Relaxed structures: Mg2SiO4

In Mg2SiO4, one Mg atom in 12 (4-fold site) was replaced by Ca, Sc or Re. All runs used one cell of 42 atoms, in which the atoms and the lattice relaxed.

Ca substituting for Mg (4-fold site) in Mg2SiO4 (Cmc21), 1 in 12, relaxed in r2SCAN:
42
Lattice="4.1846 4.7238 0.0043 -4.1846 4.7238 0.0043 0 0.0085 9.4125" pbc="T T T"
Mg 0.027 0.991 0.072
Mg -1.422 5.715 0.076
O 1.395 1.941 1.351
O -1.349 1.984 1.394
O -0.046 6.708 1.399
Mg -2.79 3.422 1.629
Mg 0.011 3.421 1.617
Mg 2.779 3.421 1.617
O 0.002 0.075 2.374
O -1.397 4.799 2.379
O 1.395 4.804 2.37
Si -2.79 5.937 2.979
Si -0.006 5.944 2.974
Si 2.796 5.944 2.974
O 0.023 2.34 3.422
O -1.418 7.064 3.427
O 1.395 7.061 3.411
O -2.79 5.147 4.496
O 0.002 5.154 4.49
O 2.788 5.154 4.49
Mg -1.393 3.72 4.743
Mg 1.395 3.697 4.69
Mg -0.001 8.444 4.748
O 0.011 2.799 6.029
O -1.406 7.523 6.033
O 1.395 7.505 6.028
Mg -0.007 6.038 6.283
Mg 2.797 6.038 6.283
Mg -2.79 6.059 6.289
O -1.414 4.67 7.05
O 1.395 4.666 7.114
O 0.019 9.394 7.054
Si -2.79 3.569 7.615
Si -0.005 3.495 7.661
Si 2.795 3.495 7.661
O -1.37 2.4 8.039
O -0.025 7.124 8.043
O 1.395 2.383 8.092
O -0.082 4.218 9.2
O 2.871 4.218 9.2
O -2.79 4.272 9.189
Ca 1.395 5.829 9.31

Ca substituting for Mg (4-fold site) in Mg2SiO4 (Cmc21), 1 in 12, relaxed in PBEsol:
42
Lattice="4.1936 4.7351 0.0044 -4.1936 4.7351 0.0044 0 0.0087 9.4216" pbc="T T T"
Mg 0.025 0.996 0.062
Mg -1.423 5.731 0.066
O 1.398 1.943 1.349
O -1.355 1.984 1.389
O -0.043 6.719 1.393
Mg -2.796 3.429 1.628
Mg 0.01 3.427 1.619
Mg 2.785 3.427 1.619
O 0.001 0.072 2.38
O -1.399 4.807 2.384
O 1.398 4.814 2.372
Si -2.796 5.95 2.982
Si -0.005 5.956 2.975
Si 2.801 5.956 2.975
O 0.021 2.348 3.427
O -1.419 7.083 3.432
O 1.398 7.081 3.416
O -2.796 5.159 4.505
O 0.002 5.165 4.498
O 2.793 5.165 4.498
Mg -1.397 3.728 4.739
Mg 1.398 3.707 4.696
Mg -0.001 8.463 4.744
O 0.01 2.808 6.033
O -1.408 7.543 6.037
O 1.398 7.527 6.032
Mg -2.796 6.073 6.296
Mg -0.007 6.055 6.289
Mg 2.803 6.055 6.289
O -1.414 4.683 7.062
O 1.398 4.68 7.122
O 0.016 9.418 7.067
Si -2.796 3.574 7.626
Si -0.006 3.508 7.669
Si 2.801 3.508 7.669
O -1.375 2.402 8.052
O 1.398 2.387 8.103
O -0.022 7.137 8.057
O -0.078 4.233 9.213
O 2.874 4.233 9.213
O -2.796 4.284 9.202
Ca 1.398 5.838 9.319

Sc substituting for Mg (4-fold site) in Mg2SiO4 (Cmc21), 1 in 12, spin-polarized, relaxed in r2SCAN:
42
Lattice="4.1687 4.722 -0.0029 -4.1687 4.722 -0.0029 0 -0.0057 9.3934" pbc="T T T"
Mg -1.394 5.725 0.05
Mg 0.004 1.003 0.052
O 1.39 1.937 1.346
O -1.363 1.964 1.37
O -0.027 6.686 1.367
Mg -2.779 3.408 1.573
Mg 0.007 3.407 1.61
Mg 2.772 3.407 1.61
O 1.39 4.798 2.338
O 0.003 0.066 2.371
O -1.392 4.788 2.368
Si -2.779 5.914 2.954
Si -0.003 5.934 2.955
Si 2.782 5.934 2.955
O 0.011 2.332 3.408
O -1.401 7.054 3.405
O 1.39 7.052 3.388
O -2.779 5.146 4.484
O 0.009 5.138 4.471
O 2.77 5.138 4.471
Mg -1.39 3.709 4.718
Mg 1.39 3.67 4.668
Mg 0.001 8.431 4.715
O 0.011 2.793 6.021
O -1.4 7.515 6.018
O 1.39 7.504 6.003
Mg -2.779 6.039 6.283
Mg -0.005 6.032 6.258
Mg 2.784 6.032 6.258
O -1.39 4.662 7.044
O 0.001 9.384 7.041
O 1.39 4.684 7.129
Si -2.779 3.544 7.62
Si -0.008 3.493 7.646
Si 2.787 3.493 7.646
O -1.395 2.393 8.036
O 0.005 7.115 8.034
O 1.39 2.378 8.071
O -0.059 4.207 9.189
O 2.838 4.207 9.189
O -2.779 4.301 9.16
Sc 1.39 5.788 9.281

Sc substituting for Mg (4-fold site) in Mg2SiO4 (Cmc21), 1 in 12, spin-polarized, relaxed in PBEsol:
42
Lattice="4.189 4.7375 -0.0027 -4.189 4.7375 -0.0027 0 -0.0054 9.4012" pbc="T T T"
Mg 0.017 1.007 0.044
Mg -1.413 5.744 0.041
O 1.396 1.944 1.34
O -1.38 1.96 1.346
O -0.016 6.698 1.343
Mg -2.793 3.423 1.59
Mg 0.003 3.414 1.61
Mg 2.789 3.414 1.61
O 1.396 4.812 2.329
O 0 0.065 2.369
O -1.397 4.802 2.366
Si -2.793 5.935 2.955
Si -0.002 5.947 2.954
Si 2.794 5.947 2.954
O 0.004 2.338 3.403
O -1.401 7.076 3.401
O 1.396 7.073 3.385
O -2.793 5.163 4.491
O 0.011 5.15 4.477
O 2.782 5.15 4.477
Mg -1.398 3.723 4.716
Mg 1.396 3.684 4.671
Mg 0.001 8.46 4.714
O 0.01 2.802 6.027
O -1.406 7.54 6.024
O 1.396 7.529 6.01
Mg -2.793 6.06 6.291
Mg -0.005 6.054 6.264
Mg 2.798 6.054 6.264
O -1.397 4.675 7.061
O 1.396 4.708 7.145
O 0 9.413 7.058
Si -2.793 3.554 7.63
Si -0.008 3.509 7.653
Si 2.801 3.509 7.653
O -1.405 2.392 8.063
O 1.396 2.39 8.088
O 0.009 7.13 8.06
O -2.793 4.305 9.181
O -0.043 4.252 9.201
O 2.836 4.252 9.201
Sc 1.396 5.798 9.293

Re substituting for Mg (4-fold site) in Mg2SiO4 (Cmc21), 1 in 12, spin-polarized, relaxed in r2SCAN:
42
Lattice="4.1625 4.6975 0.0213 -4.1625 4.6975 0.0213 0 0.0424 9.5905" pbc="T T T"
Re 1.387 5.429 0.425
O 1.387 1.889 1.348
O -1.391 1.896 1.437
O 0.003 6.594 1.458
Mg -2.775 3.418 1.594
Mg 0.01 3.374 1.647
Mg 2.765 3.374 1.647
O -0.016 0.029 2.491
O -1.372 4.727 2.512
O 1.387 4.77 2.764
Si -2.775 5.869 3.023
Si -0.017 5.908 3.153
Si 2.792 5.908 3.153
O 0.011 2.325 3.437
O -1.399 7.022 3.458
O 1.387 7.071 3.522
O -2.775 5.148 4.582
O -0.046 5.194 4.691
O 2.821 5.194 4.691
Mg -1.402 3.714 4.814
Mg 1.387 3.761 4.8
Mg 0.014 8.412 4.836
O 0.005 2.814 6.1
O -1.393 7.512 6.121
O 1.387 7.513 6.219
Mg -2.775 6.03 6.367
Mg -0.001 6.063 6.467
Mg 2.776 6.063 6.467
O 1.387 4.646 7.176
O -1.384 4.707 7.214
O -0.004 9.404 7.235
Si -0.001 3.555 7.708
Si 2.776 3.555 7.708
Si -2.775 3.508 7.839
O 1.387 2.418 8.194
O -1.304 2.459 8.19
O -0.083 7.157 8.211
O -2.775 4.326 9.349
O -0.064 4.276 9.302
O 2.839 4.276 9.302
Mg 0.011 1.13 9.404
Mg -1.398 5.828 9.425

Re substituting for Mg (4-fold site) in Mg2SiO4 (Cmc21), 1 in 12, spin-polarized, relaxed in PBEsol:
42
Lattice="4.1712 4.7123 0.021 -4.1712 4.7123 0.021 0 0.0418 9.6009" pbc="T T T"
Re 1.39 5.442 0.437
O 1.39 1.888 1.343
O -1.398 1.893 1.431
O 0.008 6.605 1.452
Mg -2.781 3.426 1.593
Mg 0.01 3.381 1.645
Mg 2.771 3.381 1.645
O -1.374 4.737 2.516
O 4.155 4.737 2.516
O 1.39 4.785 2.766
Si -2.781 5.886 3.024
Si -0.019 5.923 3.156
Si 2.799 5.923 3.156
O 0.011 2.334 3.438
O -1.402 7.046 3.459
O 1.39 7.097 3.524
O -2.781 5.163 4.588
O -0.047 5.211 4.701
O 2.828 5.211 4.701
Mg -1.405 3.724 4.809
Mg 1.39 3.778 4.815
Mg 0.015 8.436 4.83
O 0.004 2.824 6.1
O -1.394 7.536 6.121
O 1.39 7.541 6.226
Mg -2.781 6.048 6.371
Mg 0 6.085 6.477
Mg 2.781 6.085 6.477
O -1.387 4.725 7.23
O 1.39 4.662 7.174
O -0.003 9.438 7.251
Si 0.002 3.567 7.712
Si 2.779 3.567 7.712
Si -2.781 3.52 7.854
O 1.39 2.426 8.199
O -1.304 2.469 8.206
O -0.086 7.181 8.227
O -0.048 4.292 9.315
O 2.829 4.292 9.315
Mg 0.004 1.131 9.412
O -2.781 4.343 9.368
Mg -1.394 5.844 9.433
